Relaxed structures: Cs2PdI2F4

Biaxial strain was applied to Cs2PdI2F4 in the (010) plane. Positive strain is tensile. Indices refer to the conventional cell of the ordered crystal (C2/m). The atoms and the rest of the lattice relaxed, so that the only stress is the imposed one.

Cs2PdI2F4 (C2/m), -1.2% biaxial strain in the (010) plane, relaxed in PBE (VASP):
{"group": "C2/m", "cell": {"a": 10.748, "b": 7.379, "c": 8.714, "beta": 125.91}, "sites": [["Cs", "4i", 0.0733, 0.5, 0.8338], ["F", "8j", 0.1576, 0.1931, 0.1137], ["I", "4i", 0.0246, 0, 0.3557], ["Pd", "2a", 0, 0, 0]]}

Cs2PdI2F4 (C2/m), +1.2% biaxial strain in the (010) plane, relaxed in PBE (VASP):
{"group": "C2/m", "cell": {"a": 11.009, "b": 7.36, "c": 8.925, "beta": 125.91}, "sites": [["Cs", "4i", 0.083, 0.5, 0.8436], ["F", "8j", 0.1543, 0.1928, 0.1084], ["I", "4i", 0.0211, 0, 0.356], ["Pd", "2a", 0, 0, 0]]}

Cs2PdI2F4 (C2/m), +2.4% biaxial strain in the (010) plane, relaxed in PBE (VASP):
{"group": "C2/m", "cell": {"a": 11.14, "b": 7.352, "c": 9.031, "beta": 125.91}, "sites": [["Cs", "4i", 0.0875, 0.5, 0.848], ["F", "8j", 0.1527, 0.1926, 0.1055], ["I", "4i", 0.0199, 0, 0.3568], ["Pd", "2a", 0, 0, 0]]}

Cs2PdI2F4 (C2/m), +2.4% biaxial strain in the (010) plane, other dimensions held, relaxed in PBE (VASP):
{"group": "C2/m", "cell": {"a": 11.14, "b": 7.37, "c": 9.031, "beta": 125.91}, "sites": [["Cs", "4i", 0.0878, 0.5, 0.8485], ["F", "8j", 0.1527, 0.1922, 0.1053], ["I", "4i", 0.0197, 0, 0.3566], ["Pd", "2a", 0, 0, 0]]}
